Mg2CdZnSe4 (Pmm2)

This crystal was built from Mg2CdZnTe4 (Pmm2; itself made from MgCdTe2 by substitution) by replacing Te by Se.

How was it computed?
Our DFT code relaxed the cell in r2SCAN, with our DFT code's soft PAW datasets, plane waves to 500 eV, Gaussian smearing of 0.02 eV. That geometry also served for G0W0@HSE06 (VASP). A copy was also relaxed with PBEsol (our DFT code).

Computing times, on virtual CPUs of a shared AMD EPYC server
Method | k-points | One run
r2SCAN (our DFT code) | 6×3×4 | 56 s on 1 CPU
PBEsol (our DFT code) | 6×3×4 | 28 s on 1 CPU
r2SCAN+D3(BJ)-ATM (our DFT code) | 6×3×4 | 40 s on 1 CPU
r2SCAN0 (our DFT code) | 4×2×3 | 1.9 min on 1 CPU
HSE06 (VASP) | 4×2×3 | not given
G0W0@HSE06 (VASP) | 3×2×2 | not given
evGW0@r2SCAN (VASP) | 3×2×2 | not given
One run is the wall time to compute the 8-atom cell from scratch, at fixed geometry with those k-points, plus any analysis of its bands, orbitals and charges, which differs between methods. Semilocal runs correct the energies, forces and stresses of r2SCAN0 (our DFT code) and HSE06 (VASP) for a coarse k-mesh, and a single run's time leaves them out.

The G0W0@HSE06 gap is rough, as its basis and k-mesh aren't fully converged.

Where are the atoms?
data_Mg2CdZnSe4
_symmetry_space_group_name_H-M 'Pmm2'
_symmetry_Int_Tables_number 25
_cell_length_a 4.18
_cell_length_b 8.41
_cell_length_c 5.905
_cell_angle_alpha 90
_cell_angle_beta 90
_cell_angle_gamma 90
loop_
_atom_site_label
_atom_site_fract_x
_atom_site_fract_y
_atom_site_fract_z
Mg1 0.5 0.2408 0.5008
Zn1 0 0 0.0012
Cd1 0 0.5 0.0019
Se1 0.5 0 0.7707
Se2 0 0.2359 0.2484
Se3 0.5 0.5 0.7279

What does the calculation predict?
Band gap (eV): r2SCAN gives 2.18, G0W0@HSE06 gives 3.22, PBEsol gives 1.54
Formation energy (eV/atom): r2SCAN gives −1.125, PBEsol gives −0.905
Volume per atom (Å³): r2SCAN gives 25.95, PBEsol gives 25.60
Mean static permittivity: r2SCAN gives 8.1, PBEsol gives 8.8
Bulk modulus (GPa): PBEsol gives 52

In r2SCAN the gap is direct; the valence edge is mainly Se p. The self-consistent evGW0@r2SCAN in the program VASP gives a band gap of 3.15 eV.

What is known of its stability?
At 0 K, r2SCAN finds no imaginary vibration at the zone centre.